Relaxed structures: Pb2CdSnTe4

In Pb2CdSnTe4, every Cd atom was replaced by Be, Zn or Hg. Each began in the structure of Pb2CdSnTe4, and the atoms and the lattice relaxed within its symmetry.

Pb2CdSnTe4 (P2/m), relaxed in N12 (VASP):
{"group": "P2/m", "cell": {"a": 7.719, "b": 4.478, "c": 7.78, "beta": 109.49}, "sites": [["Cd", "1f", 0, 0.5, 0.5], ["Pb", "1a", 0, 0, 0], ["Pb", "1e", 0.5, 0.5, 0], ["Sn", "1g", 0.5, 0, 0.5], ["Te", "2m", 0.2377, 0, 0.7319], ["Te", "2n", 0.2486, 0.5, 0.2633]]}

Pb2CdSnTe4 (P2/m), relaxed in LAK (VASP):
{"group": "P2/m", "cell": {"a": 7.977, "b": 4.622, "c": 8.028, "beta": 109.45}, "sites": [["Cd", "1f", 0, 0.5, 0.5], ["Pb", "1a", 0, 0, 0], ["Pb", "1e", 0.5, 0.5, 0], ["Sn", "1g", 0.5, 0, 0.5], ["Te", "2m", 0.2384, 0, 0.7333], ["Te", "2n", 0.2479, 0.5, 0.2624]]}

Pb2CdSnTe4 (P2/m), relaxed in WC (SIESTA):
{"group": "P2/m", "cell": {"a": 7.713, "b": 4.477, "c": 7.782, "beta": 109.47}, "sites": [["Cd", "1f", 0, 0.5, 0.5], ["Pb", "1a", 0, 0, 0], ["Pb", "1e", 0.5, 0.5, 0], ["Sn", "1g", 0.5, 0, 0.5], ["Te", "2m", 0.2374, 0, 0.7323], ["Te", "2n", 0.2475, 0.5, 0.2625]]}

Pb2BeSnTe4 (P2/m), unstable to distortion according to a learned potential, relaxed in N12 (VASP):
{"group": "P2/m", "cell": {"a": 7.476, "b": 4.302, "c": 7.659, "beta": 108.61}, "sites": [["Be", "1f", 0, 0.5, 0.5], ["Pb", "1a", 0, 0, 0], ["Pb", "1e", 0.5, 0.5, 0], ["Sn", "1g", 0.5, 0, 0.5], ["Te", "2m", 0.215, 0, 0.7087], ["Te", "2n", 0.2283, 0.5, 0.2832]]}

Pb2ZnSnTe4 (P2/m), unstable to distortion according to a learned potential, relaxed in N12 (VASP):
{"group": "P2/m", "cell": {"a": 7.6, "b": 4.4, "c": 7.704, "beta": 109.16}, "sites": [["Pb", "1a", 0, 0, 0], ["Pb", "1e", 0.5, 0.5, 0], ["Sn", "1g", 0.5, 0, 0.5], ["Te", "2m", 0.2268, 0, 0.7206], ["Te", "2n", 0.2417, 0.5, 0.2706], ["Zn", "1f", 0, 0.5, 0.5]]}

Pb2HgSnTe4 (P2/m), unstable to distortion according to a learned potential, relaxed in N12 (VASP):
{"group": "P2/m", "cell": {"a": 7.758, "b": 4.477, "c": 7.806, "beta": 109.92}, "sites": [["Hg", "1f", 0, 0.5, 0.5], ["Pb", "1a", 0, 0, 0], ["Pb", "1e", 0.5, 0.5, 0], ["Sn", "1g", 0.5, 0, 0.5], ["Te", "2m", 0.2418, 0, 0.7357], ["Te", "2n", 0.2536, 0.5, 0.2594]]}

Pb2HgSnTe4 (P2/m), unstable to distortion according to a learned potential, relaxed in LAK (VASP):
{"group": "P2/m", "cell": {"a": 8.089, "b": 4.599, "c": 8.109, "beta": 110.69}, "sites": [["Hg", "1f", 0, 0.5, 0.5], ["Pb", "1a", 0, 0, 0], ["Pb", "1e", 0.5, 0.5, 0], ["Sn", "1g", 0.5, 0, 0.5], ["Te", "2m", 0.2398, 0, 0.7347], ["Te", "2n", 0.2584, 0.5, 0.2537]]}

Pb2HgSnTe4 (P2/m), unstable to distortion according to a learned potential, relaxed in WC (SIESTA):
{"group": "P2/m", "cell": {"a": 7.719, "b": 4.474, "c": 7.787, "beta": 109.59}, "sites": [["Hg", "1f", 0, 0.5, 0.5], ["Pb", "1a", 0, 0, 0], ["Pb", "1e", 0.5, 0.5, 0], ["Sn", "1g", 0.5, 0, 0.5], ["Te", "2m", 0.2386, 0, 0.7334], ["Te", "2n", 0.249, 0.5, 0.2615]]}

Pb2ZnSnTe4 (P2/m), held on the lattice of Pb2CdSnTe4, relaxed in r2SCAN (VASP):
{"group": "P2/m", "cell": {"a": 7.778, "b": 4.51, "c": 7.843, "beta": 109.47}, "sites": [["Pb", "1a", 0, 0, 0], ["Pb", "1e", 0.5, 0.5, 0], ["Sn", "1g", 0.5, 0, 0.5], ["Te", "2m", 0.2289, 0, 0.7235], ["Te", "2n", 0.2421, 0.5, 0.2688], ["Zn", "1f", 0, 0.5, 0.5]]}

Pb2ZnSnTe4 (P2/m), held on the lattice of Pb2CdSnTe4, relaxed in PBEsol (VASP):
{"group": "P2/m", "cell": {"a": 7.664, "b": 4.453, "c": 7.742, "beta": 109.52}, "sites": [["Pb", "1a", 0, 0, 0], ["Pb", "1e", 0.5, 0.5, 0], ["Sn", "1g", 0.5, 0, 0.5], ["Te", "2m", 0.2278, 0, 0.7222], ["Te", "2n", 0.2418, 0.5, 0.2692], ["Zn", "1f", 0, 0.5, 0.5]]}

Pb2ZnSnTe4 (P2/m), held on the lattice of Pb2CdSnTe4, relaxed in N12 (VASP):
{"group": "P2/m", "cell": {"a": 7.717, "b": 4.477, "c": 7.782, "beta": 109.52}, "sites": [["Pb", "1a", 0, 0, 0], ["Pb", "1e", 0.5, 0.5, 0], ["Sn", "1g", 0.5, 0, 0.5], ["Te", "2m", 0.2273, 0, 0.7213], ["Te", "2n", 0.2419, 0.5, 0.27], ["Zn", "1f", 0, 0.5, 0.5]]}
